Computed properties of CuAgSi4Sb6 (Cm)

CuAgSi4Sb6 was built from CuSi2P3 (Imm2) by replacing 50% of the Cu by Ag in an ordered pattern, then replacing P by Sb.

We optimised the atoms and lattice with plane-wave PBEsol in our DFT code, keeping the symmetry. We then ran r2SCAN (GPAW) on the result. For comparison we relaxed it with the machine-learned potential SevenNet-0.

Computing times, on virtual CPUs of a shared AMD EPYC server
Method | k-points | One run
PBEsol (our DFT code) | 6×6×5 | 3 min on 1 CPU
r2SCAN (GPAW) | 6×6×5 | not given
HSE06 (VASP) | 3×3×3 | not given
SevenNet-0 | n/a | under 1 s on 1 CPU
One run is the wall time to compute the 12-atom cell from scratch, at fixed geometry with those k-points, plus any analysis of its bands, orbitals and charges, which differs between methods.

The density of states is a broadened average over interpolated bands, and can be 20% or more from the value at the Fermi level itself.

The crystal is monoclinic (Cm). Its primitive cell in POSCAR format:
CuAgSi4Sb6
1.0
2.1194 -6.3274 3.0222
-2.1194 -6.3274 -3.0222
4.2386 0 -6.0444
Si Sb Ag Cu
4 6 1 1
Direct
0.8263 0.8382 0.5059
0.33 0.3407 0.0061
0.6593 0.67 0.0061
0.1618 0.1737 0.5059
0.3843 0.6157 0.1398
0.8605 0.1395 0.6141
0.0395 0.2967 0.1276
0.5356 0.784 0.6259
0.7033 0.9605 0.1276
0.216 0.4644 0.6259
0.0044 0.9956 0.9941
0.5 0.5 0.4999

At 0 K, SevenNet-0 finds no imaginary vibration at the zone centre. In PBEsol it is unstable against its elements.

Method | Formation energy (eV/atom) | Volume per atom (Å³) | Bulk modulus (GPa) | Density of states within 0.4 eV of E_F (states/eV per atom)
PBEsol | 0.195 | 27.02 | n/a | 0.20
SevenNet-0 | 0.159 | 27.97 | 52 | n/a
r2SCAN | n/a | n/a | n/a | 0.16

It has no band gap in PBEsol.